Relaxed structures: In3Al2P3As2

Films of In3Al2P3As2 with (11-20) faces were cut to different thicknesses. Each has the bulk's composition, and bare surfaces. Indices refer to the conventional cell of the ordered crystal (R3m). The in-plane lattice was held at the bulk's, and all atoms relaxed.

In3Al2P3As2 (R3m), relaxed in PBE (VASP):
{"group": "R3m", "cell": {"a": 4.145, "c": 50.916}, "sites": [["Al", "3a", 0, 0, 0.0009], ["Al", "3a", 0, 0, 0.3985], ["As", "3a", 0, 0, 0.0497], ["As", "3a", 0, 0, 0.8483], ["In", "3a", 0, 0, 0.2017], ["In", "3a", 0, 0, 0.6032], ["In", "3a", 0, 0, 0.7961], ["P", "3a", 0, 0, 0.2522], ["P", "3a", 0, 0, 0.4451], ["P", "3a", 0, 0, 0.6541]]}

The (11-20) surface of In3Al2P3As2 (R3m), 4.1 Å film, relaxed in PBE (VASP):
20
Lattice="17.1398 0 0 -1.0023 7.1087 0 0 0 15.0724" pbc="T T F"
As 7.272 4.47 6.051
P 4.18 1.502 6.221
P 11.406 0.341 6.252
As 14.221 3.095 6.34
P 0 5.787 6.52
Al 13.455 0.929 7.222
In 6.431 2.225 7.189
In 9.572 5.218 7.151
Al 16.377 3.713 7.315
In 2.309 6.488 7.313
Al 16.879 0.159 7.757
In 2.81 2.934 7.76
In 10.073 1.663 7.921
Al 12.954 4.483 7.851
In 5.93 5.779 7.883
P 0.501 2.232 8.553
As 13.72 6.649 8.732
P 10.904 3.895 8.82
P 3.678 5.056 8.852
As 7.773 0.916 9.021

The (11-20) surface of In3Al2P3As2 (R3m), 6.2 Å film, relaxed in PBE (VASP):
30
Lattice="17.1398 0 0 -1.0023 7.1087 0 0 0 17.1449" pbc="T T F"
As 7.103 4.7 6.085
P 11.322 0.464 6.243
P 3.91 1.75 6.232
As 14.119 3.219 6.344
P -0.19 5.928 6.485
In 6.362 2.25 6.73
In 9.621 5.183 6.769
Al 13.499 0.917 6.943
In 2.265 6.487 6.851
Al 16.41 3.702 7.045
As 7.776 0.94 8.572
In 10.453 1.318 8.572
P 0.46 2.272 8.572
In 3.068 2.621 8.572
P 10.916 3.859 8.572
Al 13.307 4.102 8.572
P 3.652 5.144 8.572
In 6.256 5.432 8.572
As 13.725 6.609 8.572
Al -0.926 6.911 8.572
Al 16.41 3.702 10.099
Al 13.499 0.917 10.201
In 2.265 6.487 10.294
In 6.362 2.25 10.415
In 9.621 5.183 10.376
P -0.19 5.928 10.66
As 14.119 3.219 10.801
P 11.322 0.464 10.902
P 3.91 1.75 10.913
As 7.103 4.7 11.06

The (11-20) surface of In3Al2P3As2 (R3m), 8.3 Å film, relaxed in PBE (VASP):
40
Lattice="17.1398 0 0 -1.0023 7.1087 0 0 0 19.2173" pbc="T T F"
As 7.107 4.69 5.966
P 11.355 0.458 6.211
P 3.899 1.738 6.179
As 14.132 3.218 6.365
P -0.21 5.93 6.566
In 6.317 2.306 6.789
In 9.563 5.229 6.848
In 2.218 6.541 6.997
Al 13.479 0.952 7.059
Al 16.359 3.737 7.224
In 6.153 5.536 8.334
In 10.362 1.393 8.401
In 3.021 2.691 8.416
Al 13.218 4.181 8.468
As 7.72 0.999 8.595
P 10.851 3.908 8.609
P 3.6 5.187 8.633
Al -0.971 6.979 8.558
P 0.443 2.311 8.659
As 13.688 6.657 8.666
P 11.352 0.354 10.608
P 4.101 1.632 10.584
As 14.189 3.102 10.551
As 7.219 4.554 10.622
P -0.058 5.865 10.558
Al 13.719 0.626 10.749
Al -0.47 3.425 10.66
In 9.861 4.947 10.816
In 2.519 6.246 10.802
In 6.655 1.982 10.883
Al 16.861 0.182 11.993
In 2.719 2.987 12.22
Al 12.977 4.506 12.158
In 10.064 1.675 12.369
In 5.816 5.86 12.429
P 0.292 2.376 12.651
As 13.631 6.772 12.853
P 10.854 4.012 13.006
P 3.398 5.292 13.038
As 7.608 1.136 13.251
